Crystal record: TaRu3Al2 (Cmmm)

This crystal was built from TiRu3Al2 (Cmmm; itself made from RuAl by substitution) by replacing Ti by Ta.

We optimised the atoms and lattice with plane-wave r2SCAN, keeping the symmetry. For comparison we relaxed it with the hybrid HSE06.

Computing times, on virtual CPUs of a shared AMD EPYC server
Method | k-points | One run
r2SCAN | 9×9×11 | 58 s on 1 CPU
r2SCAN+SOC | 9×9×11 | 1.7 min on 6 CPUs
HSEsol | 7×7×9 | 43 s on 4 CPUs
HSE06 | 7×7×9 | 45 s on 4 CPUs
One run is the wall time to compute the 6-atom cell from scratch, at fixed geometry with those k-points, plus any analysis of its bands, orbitals and charges, which differs between methods.

The plasma energy is the unscreened one, from the bands' slopes on the Fermi surface, which was sampled on a fine grid of its own, and not on the k-mesh. It is not the plasmon's energy, which is shifted by transitions between bands. Among metals that have been measured, Drude fits to optical data mostly come within 10% of such values for simple and noble metals. They are up to about 40% lower for transition metals and their compounds, and lower still for strongly correlated ones. The mean over directions is a root mean square. Spin-orbit coupling can matter with Ta: in tests on metals with 5d elements, it lowered the plasma energy by 5% typically and 17% at most. The resistivity is only the part that phonons cause in a perfect, ordered crystal, by the Boltzmann equation with harmonic phonons and no thermal expansion. In tests, half of 74 compounds measured 1.1 to 2 times r2SCAN's value, or 1.2 to 2.1 times PBEsol's, in part from their defects. A quarter measured more, carbides often several times as much, and a few about a third less than was computed. Spin-orbit coupling is left out, and can matter with Ta: in tests with Ta, W, Re, Ir and Pt, leaving it out put the resistivity 4 to 36% low. The mean over directions is the inverse of the mean conductivity, and is near a polycrystal's value. HSE06 tends to make a metal's bands too wide and its moments too large, so a GGA is often nearer to measurement.

Orthorhombic, Cmmm (No. 65), with a = 4.309 Å, b = 12.767 Å, c = 3.079 Å
Al 4i (0, 0.1669, 0)
Ta 2b (0, 1/2, 0)
Ru 4j (0, 0.3314, 1/2), 2d (0, 0, 1/2)

Property | r2SCAN | HSE06
Formation energy (eV/atom) | −0.767 | −0.925
Volume per atom (Å³) | 14.12 | 13.98
Resistivity from phonons at 300 K (mean over directions), in μΩ cm | 8.3 | n/a
Drude plasma energy (mean over directions), in eV | 4.36 | n/a

It has no band gap in r2SCAN, and the states at the Fermi level are mainly Ru d. It has none in HSEsol or HSE06 either.

At 0 K, r2SCAN finds no imaginary vibration in a supercell of 216 atoms.